Relaxed structures: RbVBr3

One point defect at a time was put into RbVBr3: V vacancy; Br vacancy; Rb vacancy. The perfect cell has 30 atoms. Its lattice was held, and the atoms relaxed.

RbVBr3 (P63/mmc), spin-polarized, relaxed in LDA (SIESTA):
{"group": "P6_3/mmc", "cell": {"a": 7.2, "c": 5.88}, "sites": [["Br", "6h", 0.1667, 0.3335, 0.75], ["Rb", "2c", "1/3", "2/3", 0.25], ["V", "2a", 0, 0, 0]]}

A neutral V vacancy in RbVBr3 (P63/mmc), 30-atom cell, spin-polarized, relaxed in r2SCAN (VASP):
{"group": "R-3", "cell": {"a": 12.91, "c": 19.354}, "sites": [["Br", "18f", 0.0002, 0.1619, 0.2592], ["Br", "18f", 0.0007, 0.834, 0.1039], ["Br", "18f", 0.0029, 0.8408, 0.4184], ["Rb", "18f", 0.0028, 0.6859, 0.9159], ["V", "3b", 0, 0, 0.5], ["V", "6c", 0, 0, 0.1746], ["V", "6c", 0, 0, 0.336]]}

A neutral V vacancy in RbVBr3 (P63/mmc), 30-atom cell, spin-polarized, relaxed in PBEsol (VASP):
{"group": "R-3", "cell": {"a": 12.658, "c": 19.107}, "sites": [["Br", "18f", 0.0006, 0.1628, 0.2609], ["Br", "18f", 0.0009, 0.8331, 0.1056], ["Br", "18f", 0.0024, 0.84, 0.4193], ["Rb", "18f", 0.0038, 0.6872, 0.9156], ["V", "3b", 0, 0, 0.5], ["V", "6c", 0, 0, 0.1772], ["V", "6c", 0, 0, 0.3376]]}

A neutral Rb vacancy in RbVBr3 (P63/mmc), 30-atom cell, spin-polarized, relaxed in r2SCAN (VASP):
{"group": "R32", "cell": {"a": 12.91, "c": 19.354}, "sites": [["Br", "9d", 0, 0.4962, 0], ["Br", "9e", 0, 0.1711, 0.5], ["Br", "18f", 0.002, 0.1748, 0.167], ["Br", "18f", 0.0046, 0.4956, 0.3338], ["Rb", "6c", 0, 0, 0.3308], ["Rb", "9e", 0, 0.661, 0.5], ["V", "18f", 0.0002, 0.3328, 0.4164]]}

A neutral Rb vacancy in RbVBr3 (P63/mmc), 30-atom cell, spin-polarized, relaxed in PBEsol (VASP):
{"group": "R32", "cell": {"a": 12.658, "c": 19.107}, "sites": [["Br", "9d", 0, 0.4965, 0], ["Br", "9e", 0, 0.1709, 0.5], ["Br", "18f", 0.0021, 0.1748, 0.1666], ["Br", "18f", 0.0043, 0.4953, 0.3339], ["Rb", "6c", 0, 0, 0.3312], ["Rb", "9e", 0, 0.6611, 0.5], ["V", "18f", 0.0005, 0.3345, 0.0831]]}

A neutral Rb vacancy in RbVBr3 (P63/mmc), 30-atom cell, spin-polarized, relaxed in LDA (SIESTA):
{"group": "R32", "cell": {"a": 12.471, "c": 17.64}, "sites": [["Br", "9d", 0, 0.5014, 0], ["Br", "9e", 0, 0.1662, 0.5], ["Br", "18f", 0.0022, 0.1697, 0.1657], ["Br", "18f", 0.0043, 0.5004, 0.3337], ["Rb", "6c", 0, 0, 0.3309], ["Rb", "9e", 0, 0.6623, 0.5], ["V", "18f", 0, 0.3345, 0.0832]]}
